Magnetic moments of TaCr3O8 (Pc)

The starting structure is that of TaSb3O8 (Pc), with Sb replaced by Cr.

Method
VASP relaxed the atoms and the lattice in PBE+U, with PBE PAW potentials (O, Cr_pv, Ta_pv), a 520 eV cutoff, Gaussian smearing of 0.05 eV, U = 3.7 eV on Cr d and 5×4×2 k-points along the computed cell's own vectors. r2SCAN was run once at that geometry, with no U, from the same starting spins. Its potential for Cr has the 3p shell in the core. The spins are collinear and spin–orbit coupling is left out, so no moment has an orbital part. An atom's moment is the part within a sphere round it, so the atoms' moments needn't add up to the cell's. In a test, such moments on V to Ni lay typically 0.2 to 0.4 μB from measured ordered moments. In a test, a search of spin orders like the one below ended with antiparallel spins for three in four known antiferromagnets, and with parallel ones for seven in eight ferromagnets.

Computing times, on virtual CPUs of a shared server
Method | k-points | Work | Runs | Total CPU time
PBE+U (VASP) | 5×4×2 | 1 cell of 24 atoms, relaxed | 6 | 3.4 h
r2SCAN (VASP) | 5×4×2 | 1 cell of 24 atoms, fixed geometry | 1 | 64 min
A total includes any relaxation, mostly from another method's geometry, and further runs for band edges, spin states, other properties or references, whose cells and meshes can differ.

The atoms moved far, or the cell changed much in shape, as it relaxed. So its bonds may not be those of the starting structure. The PBE+U formation energy is against the pure elements, each relaxed by the same method but with no U on Cr. It includes the fitted corrections of Wang et al. (2021) that the Materials Project uses: −0.687 eV for each O and −1.999 eV for each Cr. In a test on known compounds, such values lay typically 0.05 eV per atom from measured enthalpies, and over 0.18 in one case of ten. It doesn't show whether the crystal is stable against other compounds.

Structure
The crystal is monoclinic, Pc (No. 7), with a = 4.456 Å, b = 5.831 Å, c = 9.998 Å, β = 90.2°. These and the sites are of the conventional cell, and the computed one has 24 atoms.

Element | Site | Position | Spin moment in PBE+U (μB) | Spin moment in r2SCAN (μB)
O | 2a | 0.1509, 0.0012, 0.5146 | −0.15 | −0.14
O | 2a | 0.1152, 0.5106, 0.0238 | −0.11 | −0.08
O | 2a | 0.5526, 0.0107, 0.6900 | −0.15 | −0.14
O | 2a | 0.6005, 0.4980, 0.1894 | −0.04 | −0.03
O | 2a | 0.1071, 0.2467, 0.2764 | −0.05 | −0.03
O | 2a | 0.1102, 0.7420, 0.2706 | −0.04 | −0.03
O | 2a | 0.5952, 0.2466, 0.4403 | −0.11 | −0.08
O | 2a | 0.5984, 0.7424, 0.4353 | −0.04 | −0.03
Cr | 2a | 0.3483, 0.0056, 0.8534 | 2.30 | 2.35
Cr | 2a | 0.3628, 0.7421, 0.0971 | 2.32 | 2.30
Cr | 2a | 0.3502, 0.2560, 0.1059 | 2.88 | 2.67
Ta | 2a | 0.8545, 0.5055, 0.3492 | 0.07 | 0.10

Results
Property | Method and value
Net spin moment of the 24-atom cell | PBE+U gives 14.00 μB, r2SCAN gives 13.99 μB
Formation energy | PBE+U gives −2.415 eV/atom
Volume | PBE+U gives 10.82 Å³ per atom

In PBE+U the state given has parallel spins, and a gap at the computed k-points. Its spins started with sizes of 4 μB on Cr. The crystal was first relaxed from a start with parallel spins, and two other patterns of signs were then tried at that geometry. The first state is the one given. The nearest other had antiparallel spins that cancel, and lay 29 meV per atom of Cr above it. An order that wasn't tried may lie lower. The relaxation kept the symmetry of the atoms and their starting spins. Any distortions of under 0.02 Å were then averaged out.